Relaxed structures: YSc4InN6

In YSc4InN6, every In atom was replaced by Al or Ga. Each began in the structure of YSc4InN6, and the atoms and the lattice relaxed within its symmetry.

YSc4InN6 (Cm), relaxed in r2SCAN+rVV10 (VASP):
{"group": "Cm", "cell": {"a": 10.264, "b": 4.604, "c": 6.514, "beta": 108.5}, "sites": [["In", "2a", 0.4999, 0.5, 0.0024], ["N", "2a", 0.17, 0, 0.3413], ["N", "2a", 0.1748, 0, 0.8283], ["N", "2a", 0.3316, 0.5, 0.1809], ["N", "2a", 0.3354, 0.5, 0.6539], ["N", "2a", 0.4954, 0, 0.0063], ["N", "2a", 0.4962, 0, 0.4902], ["Sc", "2a", 0.1669, 0.5, 0.3354], ["Sc", "2a", 0.3311, 0, 0.661], ["Sc", "2a", 0.3351, 0, 0.1713], ["Sc", "2a", 0.4975, 0.5, 0.4944], ["Y", "2a", 0.166, 0.5, 0.8346]]}

YSc4AlN6 (Cm), relaxed in r2SCAN (VASP):
{"group": "Cm", "cell": {"a": 10.076, "b": 4.559, "c": 6.379, "beta": 108.28}, "sites": [["Al", "2a", 0.0013, 0, 0.0091], ["N", "2a", 0.1611, 0, 0.3204], ["N", "2a", 0.162, 0, 0.8388], ["N", "2a", 0.3415, 0.5, 0.6688], ["N", "2a", 0.3446, 0.5, 0.1697], ["N", "2a", 0.4946, 0, 0.0045], ["N", "2a", 0.496, 0, 0.4907], ["Sc", "2a", 0.1645, 0.5, 0.3298], ["Sc", "2a", 0.3344, 0, 0.6676], ["Sc", "2a", 0.3348, 0, 0.1675], ["Sc", "2a", 0.4986, 0.5, 0.4967], ["Y", "2a", 0.1667, 0.5, 0.8365]]}

YSc4AlN6 (Cm), relaxed in PBEsol (Quantum ESPRESSO):
{"group": "Cm", "cell": {"a": 10.012, "b": 4.519, "c": 6.334, "beta": 108.43}, "sites": [["Al", "2a", 0.4989, 0.5, 0.0075], ["N", "2a", 0.162, 0, 0.3219], ["N", "2a", 0.1654, 0, 0.8352], ["N", "2a", 0.3428, 0.5, 0.6706], ["N", "2a", 0.3431, 0.5, 0.1714], ["N", "2a", 0.4948, 0, 0.0054], ["N", "2a", 0.4963, 0, 0.4897], ["Sc", "2a", 0.1645, 0.5, 0.3302], ["Sc", "2a", 0.3332, 0, 0.6672], ["Sc", "2a", 0.3343, 0, 0.1681], ["Sc", "2a", 0.4988, 0.5, 0.4966], ["Y", "2a", 0.1659, 0.5, 0.8363]]}

YSc4GaN6 (Cm), relaxed in r2SCAN (VASP):
{"group": "Cm", "cell": {"a": 10.216, "b": 4.559, "c": 6.441, "beta": 109.23}, "sites": [["Ga", "2a", 0.0082, 0, 0.9851], ["N", "2a", 0.0025, 0.5, 0.512], ["N", "2a", 0.0044, 0.5, 0.9935], ["N", "2a", 0.1564, 0, 0.331], ["N", "2a", 0.1618, 0, 0.824], ["N", "2a", 0.3235, 0.5, 0.1765], ["N", "2a", 0.3376, 0.5, 0.6787], ["Sc", "2a", 0.0007, 0, 0.5006], ["Sc", "2a", 0.1659, 0.5, 0.3312], ["Sc", "2a", 0.1667, 0.5, 0.8325], ["Sc", "2a", 0.3372, 0, 0.6706], ["Y", "2a", 0.335, 0, 0.1643]]}

YSc4GaN6 (Cm), relaxed in PBEsol (Quantum ESPRESSO):
{"group": "Cm", "cell": {"a": 10.12, "b": 4.521, "c": 6.39, "beta": 109.09}, "sites": [["Ga", "2a", 0.0067, 0, 0.9874], ["N", "2a", 0.0028, 0.5, 0.5121], ["N", "2a", 0.0047, 0.5, 0.9934], ["N", "2a", 0.1577, 0, 0.3337], ["N", "2a", 0.1626, 0, 0.823], ["N", "2a", 0.3239, 0.5, 0.1754], ["N", "2a", 0.3362, 0.5, 0.6751], ["Sc", "2a", 0.0008, 0, 0.5017], ["Sc", "2a", 0.1665, 0.5, 0.832], ["Sc", "2a", 0.1667, 0.5, 0.333], ["Sc", "2a", 0.3363, 0, 0.6692], ["Y", "2a", 0.3352, 0, 0.164]]}

YSc4GaN6 (Cm), relaxed in r2SCAN+rVV10 (VASP):
{"group": "Cm", "cell": {"a": 10.174, "b": 4.554, "c": 6.423, "beta": 109.02}, "sites": [["Ga", "2a", 0.006, 0, 0.9875], ["N", "2a", 0.0029, 0.5, 0.5113], ["N", "2a", 0.0047, 0.5, 0.9938], ["N", "2a", 0.1575, 0, 0.3324], ["N", "2a", 0.1617, 0, 0.8242], ["N", "2a", 0.3254, 0.5, 0.1742], ["N", "2a", 0.337, 0.5, 0.6768], ["Sc", "2a", 0.0008, 0, 0.5014], ["Sc", "2a", 0.1662, 0.5, 0.332], ["Sc", "2a", 0.1664, 0.5, 0.8323], ["Sc", "2a", 0.3365, 0, 0.6699], ["Y", "2a", 0.3348, 0, 0.164]]}

YSc4GaN6 (Cm), held on the lattice of YSc4InN6, relaxed in r2SCAN (VASP):
{"group": "Cm", "cell": {"a": 10.284, "b": 4.613, "c": 6.527, "beta": 108.49}, "sites": [["Ga", "2a", 0.499, 0.5, 0.0307], ["N", "2a", 0.162, 0, 0.3197], ["N", "2a", 0.1754, 0, 0.8246], ["N", "2a", 0.3349, 0.5, 0.6518], ["N", "2a", 0.3406, 0.5, 0.1732], ["N", "2a", 0.495, 0, 0.005], ["N", "2a", 0.4968, 0, 0.4891], ["Sc", "2a", 0.1641, 0.5, 0.3329], ["Sc", "2a", 0.3338, 0, 0.6686], ["Sc", "2a", 0.335, 0, 0.1674], ["Sc", "2a", 0.4973, 0.5, 0.5014], ["Y", "2a", 0.1659, 0.5, 0.8357]]}

YSc4GaN6 (Cm), held on the lattice of YSc4InN6, relaxed in PBEsol (Quantum ESPRESSO):
{"group": "Cm", "cell": {"a": 10.2, "b": 4.571, "c": 6.476, "beta": 108.54}, "sites": [["Ga", "2a", 0.0023, 0, 0.9751], ["N", "2a", 0.003, 0.5, 0.5113], ["N", "2a", 0.0051, 0.5, 0.9945], ["N", "2a", 0.1608, 0, 0.8249], ["N", "2a", 0.1637, 0, 0.3457], ["N", "2a", 0.3239, 0.5, 0.1752], ["N", "2a", 0.337, 0.5, 0.6774], ["Sc", "2a", 0.0023, 0, 0.5002], ["Sc", "2a", 0.1652, 0.5, 0.8319], ["Sc", "2a", 0.1667, 0.5, 0.3326], ["Sc", "2a", 0.3354, 0, 0.667], ["Y", "2a", 0.3345, 0, 0.164]]}
